Relaxed structures: AuCu3Sn2Bi2

One point defect at a time was put into AuCu3Sn2Bi2: Sn-on-Au antisite; Bi interstitial. The perfect cell has 32 atoms. Its lattice was held, and the atoms relaxed.

AuCu3Sn2Bi2 (P3m1), relaxed in PBEsol (GPAW):
{"group": "P3m1", "cell": {"a": 4.293, "c": 10.363}, "sites": [["Au", "1a", 0, 0, 0.2587], ["Bi", "1b", "1/3", "2/3", 0.1131], ["Bi", "1c", "2/3", "1/3", 0.8657], ["Cu", "1a", 0, 0, 0.5094], ["Cu", "1a", 0, 0, 0.7434], ["Cu", "1a", 0, 0, 0.9909], ["Sn", "1b", "1/3", "2/3", 0.624], ["Sn", "1c", "2/3", "1/3", 0.3947]]}

A neutral Sn-on-Au antisite in AuCu3Sn2Bi2 (P3m1), 32-atom cell, relaxed in PBEsol (GPAW):
{"group": "P3m1", "cell": {"a": 8.586, "c": 10.363}, "sites": [["Au", "3d", 0.3324, 0.1662, 0.2587], ["Bi", "1a", 0, 0, 0.1134], ["Bi", "1c", "2/3", "1/3", 0.8611], ["Bi", "3d", 0.1678, 0.3356, 0.8658], ["Bi", "3d", 0.5064, 0.0129, 0.1065], ["Cu", "1b", "1/3", "2/3", 0.5091], ["Cu", "1b", "1/3", "2/3", 0.7435], ["Cu", "1b", "1/3", "2/3", 0.9911], ["Cu", "3d", 0.3297, 0.1648, 0.9882], ["Cu", "3d", 0.3328, 0.1664, 0.744], ["Cu", "3d", 0.3378, 0.1689, 0.511], ["Sn", "1a", 0, 0, 0.6288], ["Sn", "1b", "1/3", "2/3", 0.2584], ["Sn", "1c", "2/3", "1/3", 0.3922], ["Sn", "3d", 0.0008, 0.5004, 0.6233], ["Sn", "3d", 0.159, 0.318, 0.4034]]}

A neutral Bi interstitial in AuCu3Sn2Bi2 (P3m1), 32-atom cell, relaxed in PBEsol (GPAW):
33
Lattice="8.5863 0 0 -4.2931 7.4359 0 0 0 10.3632" pbc="T T T"
Bi -0.008 2.483 1.048
Bi 4.255 2.523 1.189
Bi -2.213 6.182 1.213
Bi 2.104 6.22 1.17
Au 4.234 0.027 2.607
Au -2.1 3.669 2.6
Au 2.085 3.666 2.646
Au -0.009 0.078 2.656
Sn 6.305 1.136 4.014
Cu -0.026 2.506 4.037
Sn 0.12 5.149 4.034
Sn 3.827 5.218 4.047
Sn 2.235 1.175 4.088
Cu 4.327 0.027 5.33
Cu 8.475 0.185 5.311
Cu 1.99 3.654 5.317
Bi 6.149 4.016 5.372
Sn 2.112 6.196 6.527
Sn 3.986 2.357 6.635
Sn -2.212 6.68 6.6
Sn 0.015 2.461 6.746
Cu 8.473 0.004 7.783
Cu 2.083 3.789 7.778
Cu -0.005 7.424 7.787
Cu 6.439 3.613 7.928
Bi -0.059 5.006 9.013
Bi 4.286 4.957 8.976
Bi 6.361 1.186 9.052
Bi 2.097 1.277 9.107
Cu 4.212 0.016 10.31
Cu 6.393 3.731 10.33
Cu 2.124 3.8 10.277
Cu 4.244 7.409 10.29
